Relaxed structures: CaMgCo2Si2

Hydrostatic pressure was applied to CaMgCo2Si2. The atoms and the lattice relaxed at each pressure.

CaMgCo2Si2 (P-3m1), at 3 GPa, spin-polarized, relaxed in r2SCAN (VASP):
{"group": "P-3m1", "cell": {"a": 4.002, "c": 6.738}, "sites": [["Ca", "1a", 0, 0, 0], ["Co", "2d", "1/3", "2/3", 0.3615], ["Mg", "1b", 0, 0, 0.5], ["Si", "2d", "1/3", "2/3", 0.705]]}

CaMgCo2Si2 (P-3m1), at 3 GPa, spin-polarized, relaxed in PBEsol (VASP):
{"group": "P-3m1", "cell": {"a": 3.992, "c": 6.634}, "sites": [["Ca", "1a", 0, 0, 0], ["Co", "2d", "1/3", "2/3", 0.3615], ["Mg", "1b", 0, 0, 0.5], ["Si", "2d", "1/3", "2/3", 0.7089]]}

CaMgCo2Si2 (P-3m1), at 6 GPa, spin-polarized, relaxed in r2SCAN (VASP):
{"group": "P-3m1", "cell": {"a": 3.974, "c": 6.646}, "sites": [["Ca", "1a", 0, 0, 0], ["Co", "2d", "1/3", "2/3", 0.3598], ["Mg", "1b", 0, 0, 0.5], ["Si", "2d", "1/3", "2/3", 0.7073]]}

CaMgCo2Si2 (P-3m1), at 6 GPa, spin-polarized, relaxed in PBEsol (VASP):
{"group": "P-3m1", "cell": {"a": 3.965, "c": 6.535}, "sites": [["Ca", "1a", 0, 0, 0], ["Co", "2d", "1/3", "2/3", 0.3599], ["Mg", "1b", 0, 0, 0.5], ["Si", "2d", "1/3", "2/3", 0.7117]]}

CaMgCo2Si2 (P-3m1), at 9 GPa, spin-polarized, relaxed in r2SCAN (VASP):
{"group": "P-3m1", "cell": {"a": 3.948, "c": 6.562}, "sites": [["Ca", "1a", 0, 0, 0], ["Co", "2d", "1/3", "2/3", 0.3585], ["Mg", "1b", 0, 0, 0.5], ["Si", "2d", "1/3", "2/3", 0.7095]]}

CaMgCo2Si2 (P-3m1), at 9 GPa, spin-polarized, relaxed in PBEsol (VASP):
{"group": "P-3m1", "cell": {"a": 3.94, "c": 6.446}, "sites": [["Ca", "1a", 0, 0, 0], ["Co", "2d", "1/3", "2/3", 0.3585], ["Mg", "1b", 0, 0, 0.5], ["Si", "2d", "1/3", "2/3", 0.7143]]}
